Relaxed structures: CuZnSTe

The amount of Sb in CuZnSTe was varied, by putting it in place of one Zn atom in cells of 28 and 16 atoms. In each cell the atoms and the lattice relaxed.

CuZnSTe (R3m), relaxed in PBEsol (GPAW):
{"group": "R3m", "cell": {"a": 3.82, "c": 20.464}, "sites": [["Cu", "3a", 0, 0, 0.5137], ["S", "3a", 0, 0, 0.6228], ["Te", "3a", 0, 0, 0.1216], ["Zn", "3a", 0, 0, 0.9919]]}

Sb substituting for Zn in CuZnSTe (R3m), 14.3% Sb, relaxed in r2SCAN (VASP):
{"group": "R3", "cell": {"a": 10.494, "c": 20.106}, "sites": [["Cu", "3a", 0, 0, 0.4875], ["Cu", "9b", 0.045, 0.2428, 0.1543], ["Cu", "9b", 0.1417, 0.7137, 0.4908], ["S", "3a", 0, 0, 0.3758], ["S", "9b", 0.057, 0.2747, 0.0423], ["S", "9b", 0.1385, 0.706, 0.378], ["Sb", "3a", 0, 0, 0.0247], ["Te", "3a", 0, 0, 0.8778], ["Te", "9b", 0.0489, 0.2351, 0.5429], ["Te", "9b", 0.144, 0.7095, 0.8736], ["Zn", "9b", 0.0365, 0.2238, 0.674], ["Zn", "9b", 0.1399, 0.6994, 0.0056]]}

Sb substituting for Zn in CuZnSTe (R3m), 14.3% Sb, relaxed in PBEsol (GPAW):
{"group": "R3", "cell": {"a": 10.401, "c": 19.945}, "sites": [["Cu", "3a", 0, 0, 0.5131], ["Cu", "9b", 0.0469, 0.8107, 0.1755], ["Cu", "9b", 0.1364, 0.425, 0.5131], ["S", "3a", 0, 0, 0.6246], ["S", "9b", 0.0393, 0.8056, 0.2883], ["S", "9b", 0.1146, 0.3905, 0.6249], ["Sb", "3a", 0, 0, 0.9704], ["Te", "3a", 0, 0, 0.1193], ["Te", "9b", 0.0429, 0.81, 0.7932], ["Te", "9b", 0.1467, 0.4316, 0.1242], ["Zn", "9b", 0.0319, 0.8055, 0.6615], ["Zn", "9b", 0.1469, 0.4433, 0.9934]]}

Sb substituting for Zn in CuZnSTe (R3m), 25% Sb, relaxed in r2SCAN (VASP):
{"group": "R3m", "cell": {"a": 8.072, "c": 19.873}, "sites": [["Cu", "3a", 0, 0, 0.5138], ["Cu", "9b", 0.1705, 0.341, 0.8409], ["S", "3a", 0, 0, 0.6283], ["S", "9b", 0.1876, 0.3752, 0.9551], ["Sb", "3a", 0, 0, 0.9719], ["Te", "3a", 0, 0, 0.1182], ["Te", "9b", 0.0017, 0.5009, 0.1292], ["Zn", "9b", 0.1698, 0.3396, 0.3308]]}

Sb substituting for Zn in CuZnSTe (R3m), 25% Sb, relaxed in PBEsol (GPAW):
{"group": "R3m", "cell": {"a": 7.996, "c": 19.706}, "sites": [["Cu", "3a", 0, 0, 0.4851], ["Cu", "9b", 0.0101, 0.505, 0.4924], ["S", "3a", 0, 0, 0.3708], ["S", "9b", 0.0445, 0.5222, 0.3783], ["Sb", "3a", 0, 0, 0.0323], ["Te", "3a", 0, 0, 0.8842], ["Te", "9b", 0.1677, 0.3355, 0.2035], ["Zn", "9b", 0.0063, 0.5032, 0.0017]]}
